Relaxed structures: SnO2

The amount of F in SnO2 was varied, by putting it in place of one O atom in cells of 48, 24 and 12 atoms. In each cell the atoms and the lattice relaxed.

F substituting for O in SnO2 (Pbcn), 3.12% F, relaxed in r2SCAN:
48
Lattice="-4.7763 -5.7871 -5.2781 4.7629 5.7805 -5.2587 4.7318 -5.7618 -5.2661" pbc="T T T"
O 3.441 -3.511 -12.755
O 3.615 -6.421 -12.727
Sn 2.256 -7.705 -11.952
Sn 7.109 -1.921 -11.872
Sn 4.69 -4.826 -11.828
Sn 2.364 -1.938 -11.838
O 1.072 -6.409 -10.959
O 1.27 -3.52 -10.954
O 6.024 -3.517 -10.982
O 5.822 -0.613 -10.967
O 1.29 -9.263 -10.933
O 1.085 -0.614 -10.926
O 3.641 -5.168 -10.081
O 3.445 -2.263 -10.111
Sn -0.039 -6.735 -9.23
Sn 2.349 -3.836 -9.207
Sn -0.036 -0.988 -9.213
Sn 4.719 -0.926 -9.239
O 1.308 -8.029 -8.381
O 5.987 -2.264 -8.372
O 1.062 -5.16 -8.335
O 1.264 -2.275 -8.308
O 1.041 0.565 -8.28
O 5.842 0.619 -8.317
O -1.113 -6.406 -7.49
O 3.663 -6.387 -7.479
O -1.318 -3.493 -7.493
O 3.446 -3.512 -7.469
O 3.649 -0.612 -7.488
O 3.469 2.268 -7.524
Sn -0.015 -4.817 -6.612
Sn 2.364 -1.933 -6.584
Sn 4.756 0.965 -6.59
Sn 4.732 -4.796 -6.541
O 1.245 -3.495 -5.677
O 1.073 -0.63 -5.665
O -1.108 -5.108 -4.863
O 3.454 -2.263 -4.85
F -1.243 -2.227 -4.859
O 3.665 0.624 -4.862
O 3.467 3.511 -4.87
O 3.647 -5.142 -4.827
Sn 2.35 -3.832 -3.951
Sn 2.392 1.946 -3.982
Sn -2.462 -3.947 -3.906
Sn 0.097 -0.857 -3.885
O 1.275 -2.257 -3.036
O 1.132 0.673 -2.999

F substituting for O in SnO2 (Pbcn), 3.12% F, relaxed in PBEsol:
48
Lattice="-4.7867 -5.7967 -5.2879 4.7732 5.7887 -5.267 4.7412 -5.7707 -5.2759" pbc="T T T"
O 3.619 -6.423 -12.753
O 3.452 -3.505 -12.784
Sn 2.257 -7.712 -11.976
Sn 2.369 -1.935 -11.859
Sn 7.123 -1.921 -11.894
Sn 4.698 -4.827 -11.848
O 1.078 -6.409 -10.974
O 1.269 -3.516 -10.969
O 6.034 -3.514 -10.998
O 5.839 -0.605 -10.981
O 1.289 -9.268 -10.948
O 1.094 -0.604 -10.936
O 3.644 -5.186 -10.102
O 3.458 -2.277 -10.134
Sn 4.728 -0.932 -9.257
Sn -0.04 -6.753 -9.247
Sn 2.354 -3.848 -9.223
Sn -0.038 -0.999 -9.229
O 1.305 -8.053 -8.393
O 5.992 -2.28 -8.385
O 1.07 -5.181 -8.347
O 1.261 -2.291 -8.317
O 1.047 0.552 -8.287
O 5.861 0.606 -8.326
O -1.119 -6.407 -7.509
O 3.668 -6.387 -7.494
O -1.317 -3.489 -7.513
O 3.456 -3.509 -7.485
O 3.652 -0.602 -7.507
O 3.481 2.28 -7.544
Sn -0.014 -4.818 -6.627
Sn 4.741 -4.797 -6.551
Sn 2.369 -1.93 -6.595
Sn 4.766 0.972 -6.602
O 1.242 -3.489 -5.683
O 1.081 -0.619 -5.67
O -1.113 -5.124 -4.878
O 3.465 -2.278 -4.864
F -1.246 -2.237 -4.869
O 3.668 0.613 -4.876
O 3.479 3.505 -4.885
O 3.65 -5.159 -4.839
Sn 2.354 -3.843 -3.959
Sn 2.397 1.942 -3.99
Sn -2.468 -3.962 -3.913
Sn 0.099 -0.863 -3.89
O 1.272 -2.273 -3.035
O 1.141 0.663 -2.995

F substituting for O in SnO2 (Pbcn), 3.12% F, relaxed in r2SCAN+D3(BJ):
48
Lattice="-4.7643 -5.7709 -5.2659 4.7518 5.764 -5.2471 4.7213 -5.7462 -5.2547" pbc="T T T"
O 3.606 -6.4 -12.699
O 3.437 -3.497 -12.728
Sn 2.252 -7.681 -11.925
Sn 4.68 -4.811 -11.801
Sn 2.36 -1.93 -11.812
Sn 7.093 -1.914 -11.845
O 6.009 -3.505 -10.957
O 1.287 -9.234 -10.908
O 1.073 -6.387 -10.932
O 1.266 -3.507 -10.929
O 1.087 -0.609 -10.899
O 5.812 -0.608 -10.941
O 3.63 -5.159 -10.06
O 3.441 -2.26 -10.09
Sn -0.038 -6.719 -9.209
Sn 2.345 -3.828 -9.187
Sn -0.035 -0.988 -9.192
Sn 4.709 -0.925 -9.219
O 1.304 -8.01 -8.361
O 5.971 -2.262 -8.353
O 1.064 -5.149 -8.315
O 1.259 -2.272 -8.288
O 1.042 0.56 -8.259
O 5.832 0.613 -8.297
O -1.112 -6.385 -7.475
O 3.653 -6.366 -7.463
O -1.311 -3.48 -7.477
O 3.441 -3.499 -7.453
O 3.638 -0.606 -7.473
O 3.465 2.265 -7.509
Sn -0.014 -4.801 -6.598
Sn 2.359 -1.926 -6.569
Sn 4.745 0.964 -6.575
Sn 4.722 -4.78 -6.527
O 1.239 -3.481 -5.663
O 1.074 -0.625 -5.651
O -1.106 -5.096 -4.854
O 3.654 0.618 -4.853
O 3.461 3.497 -4.86
O 3.636 -5.131 -4.818
O 3.449 -2.261 -4.841
F -1.238 -2.225 -4.85
Sn 2.386 1.937 -3.973
Sn -2.455 -3.938 -3.898
Sn 2.345 -3.824 -3.942
Sn 0.095 -0.859 -3.876
O 1.27 -2.256 -3.028
O 1.131 0.667 -2.991

F substituting for O in SnO2 (Pbcn), 6.25% F, relaxed in r2SCAN:
24
Lattice="-4.7843 -0.0307 -5.3109 4.7574 0.016 -5.2866 4.7421 -5.7778 0.004" pbc="T T T"
Sn 2.329 -3.876 -9.296
Sn 0.029 -0.871 -9.242
O 1.202 -2.3 -8.418
O 5.824 -5.168 -8.286
O 3.422 -3.508 -7.529
O -1.105 -0.642 -7.526
Sn 2.269 -1.935 -6.722
Sn 4.692 -4.82 -6.577
O 1.303 -3.521 -5.707
O 6.015 -3.502 -5.721
O -3.686 -0.651 -5.72
O 1.074 -0.636 -5.706
O 8.429 -5.148 -4.867
O -1.324 -2.293 -4.88
F 3.514 -2.235 -4.892
O 3.632 -5.138 -4.84
Sn -0.022 -0.979 -3.967
Sn 2.301 -3.909 -3.925
O 5.832 -5.165 -3.073
O 1.337 -2.255 -3.108
O 3.462 -3.52 -2.248
O -1.097 -0.663 -2.212
Sn 4.763 -4.828 -1.336
Sn 2.387 -1.946 -1.324

F substituting for O in SnO2 (Pbcn), 6.25% F, relaxed in PBEsol:
24
Lattice="-4.7947 -0.0321 -5.3193 4.7686 0.0156 -5.2959 4.7522 -5.7851 0.0026" pbc="T T T"
Sn 2.333 -3.89 -9.312
Sn 0.031 -0.877 -9.258
O 1.197 -2.318 -8.428
O 5.848 -5.19 -8.292
O 3.431 -3.504 -7.548
O -1.11 -0.634 -7.543
Sn 2.271 -1.931 -6.736
Sn 4.702 -4.82 -6.589
O 1.302 -3.515 -5.713
O 6.025 -3.497 -5.727
O -3.687 -0.642 -5.725
O 1.081 -0.626 -5.709
O 3.637 -5.156 -4.854
O 8.445 -5.163 -4.882
O -1.324 -2.308 -4.893
F 3.524 -2.246 -4.906
Sn -0.024 -0.989 -3.974
Sn 2.307 -3.921 -3.933
O 5.849 -5.185 -3.075
O 1.335 -2.269 -3.109
O 3.474 -3.515 -2.26
O -1.101 -0.656 -2.218
Sn 4.774 -4.827 -1.341
Sn 2.393 -1.943 -1.327

F substituting for O in SnO2 (Pbcn), 6.25% F, relaxed in r2SCAN+D3(BJ):
24
Lattice="-4.7726 -0.0303 -5.2982 4.7471 0.0153 -5.2753 4.7318 -5.7624 0.0032" pbc="T T T"
Sn 2.325 -3.869 -9.275
Sn 0.029 -0.872 -9.221
O 1.198 -2.299 -8.399
O 5.815 -5.158 -8.266
O 3.416 -3.497 -7.513
O -1.105 -0.637 -7.51
Sn 2.265 -1.928 -6.707
Sn 4.683 -4.805 -6.563
O 1.299 -3.508 -5.693
O 6 -3.489 -5.708
O -3.674 -0.646 -5.705
O 1.075 -0.63 -5.691
O 8.406 -5.139 -4.86
O -1.318 -2.29 -4.869
F 3.51 -2.235 -4.884
O 3.624 -5.127 -4.831
Sn -0.022 -0.979 -3.958
Sn 2.298 -3.9 -3.917
O 5.822 -5.155 -3.065
O 1.333 -2.251 -3.1
O 3.458 -3.507 -2.246
O -1.096 -0.658 -2.207
Sn 4.753 -4.812 -1.334
Sn 2.382 -1.938 -1.321

F substituting for O in SnO2 (Pbcn), 12.5% F, relaxed in r2SCAN:
12
Lattice="-4.8164 -0.053 -0.0238 -0.0264 -0.0163 -5.3549 -0.0648 -5.8597 -0.0179" pbc="T T T"
F -1.294 -2.295 -4.951
O -1.175 -5.239 -4.917
Sn -2.548 -4.017 -4.018
Sn -4.791 -0.941 -3.999
O -3.537 -2.345 -3.214
O -3.782 -5.303 -3.072
O -1.377 -3.59 -2.302
O -1.101 -0.677 -2.238
Sn -2.508 -2 -1.462
Sn -0.084 -4.891 -1.326
O -3.532 -3.598 -0.454
O -3.717 -0.676 -0.425

F substituting for O in SnO2 (Pbcn), 12.5% F, relaxed in PBEsol:
12
Lattice="-4.8269 -0.0534 -0.0228 -0.0253 -0.0181 -5.3634 -0.0654 -5.8662 -0.0199" pbc="T T T"
F -1.298 -2.308 -4.964
O -1.179 -5.253 -4.931
Sn -2.553 -4.029 -4.026
Sn -4.801 -0.948 -4.004
O -3.553 -2.363 -3.213
O -3.78 -5.325 -3.07
O -1.377 -3.585 -2.313
O -1.105 -0.669 -2.244
Sn -2.515 -1.997 -1.467
Sn -0.084 -4.891 -1.331
O -3.542 -3.593 -0.452
O -3.719 -0.666 -0.421

F substituting for O in SnO2 (Pbcn), 12.5% F, relaxed in r2SCAN+D3(BJ):
12
Lattice="-4.8038 -0.0514 -0.0221 -0.0245 -0.0164 -5.343 -0.0629 -5.8434 -0.018" pbc="T T T"
O -1.172 -5.228 -4.908
F -1.286 -2.295 -4.942
Sn -2.538 -4.007 -4.009
Sn -4.778 -0.94 -3.988
O -3.529 -2.342 -3.205
O -3.766 -5.291 -3.061
O -1.368 -3.575 -2.299
O -1.099 -0.671 -2.233
Sn -2.501 -1.991 -1.458
Sn -0.082 -4.875 -1.323
O -3.523 -3.583 -0.451
O -3.704 -0.669 -0.421
